Relaxed structures: NiAl5

In NiAl5, every Ni atom was replaced by Cu or Pt. Each began in the structure of NiAl5, and the atoms and the lattice relaxed within its symmetry.

NiAl5 (P4/mmm), relaxed in r2SCAN (VASP):
{"group": "P4/mmm", "cell": {"a": 2.787, "c": 11.221}, "sites": [["Al", "1b", 0, 0, 0.5], ["Al", "2g", 0, 0, 0.1347], ["Al", "2h", 0.5, 0.5, 0.3172], ["Ni", "1c", 0.5, 0.5, 0]]}

CuAl5 (P4/mmm), relaxed in PBEsol (Quantum ESPRESSO):
{"group": "P4/mmm", "cell": {"a": 2.804, "c": 11.553}, "sites": [["Al", "1b", 0, 0, 0.5], ["Al", "2g", 0, 0, 0.1438], ["Al", "2h", 0.5, 0.5, 0.3229], ["Cu", "1c", 0.5, 0.5, 0]]}

PtAl5 (P4/mmm), relaxed in r2SCAN (VASP):
{"group": "P4/mmm", "cell": {"a": 2.833, "c": 11.551}, "sites": [["Al", "1b", 0, 0, 0.5], ["Al", "2g", 0, 0, 0.1521], ["Al", "2h", 0.5, 0.5, 0.325], ["Pt", "1c", 0.5, 0.5, 0]]}

PtAl5 (P4/mmm), relaxed in PBEsol (Quantum ESPRESSO):
{"group": "P4/mmm", "cell": {"a": 2.837, "c": 11.603}, "sites": [["Al", "1b", 0, 0, 0.5], ["Al", "2g", 0, 0, 0.1505], ["Al", "2h", 0.5, 0.5, 0.3239], ["Pt", "1c", 0.5, 0.5, 0]]}

PtAl5 (P4/mmm), held on the lattice of NiAl5, relaxed in r2SCAN (VASP):
{"group": "P4/mmm", "cell": {"a": 2.786, "c": 11.222}, "sites": [["Al", "1b", 0, 0, 0.5], ["Al", "2g", 0, 0, 0.156], ["Al", "2h", 0.5, 0.5, 0.3275], ["Pt", "1c", 0.5, 0.5, 0]]}

PtAl5 (P4/mmm), held on the lattice of NiAl5, relaxed in PBEsol (Quantum ESPRESSO):
{"group": "P4/mmm", "cell": {"a": 2.793, "c": 11.288}, "sites": [["Al", "1b", 0, 0, 0.5], ["Al", "2g", 0, 0, 0.1544], ["Al", "2h", 0.5, 0.5, 0.3264], ["Pt", "1c", 0.5, 0.5, 0]]}
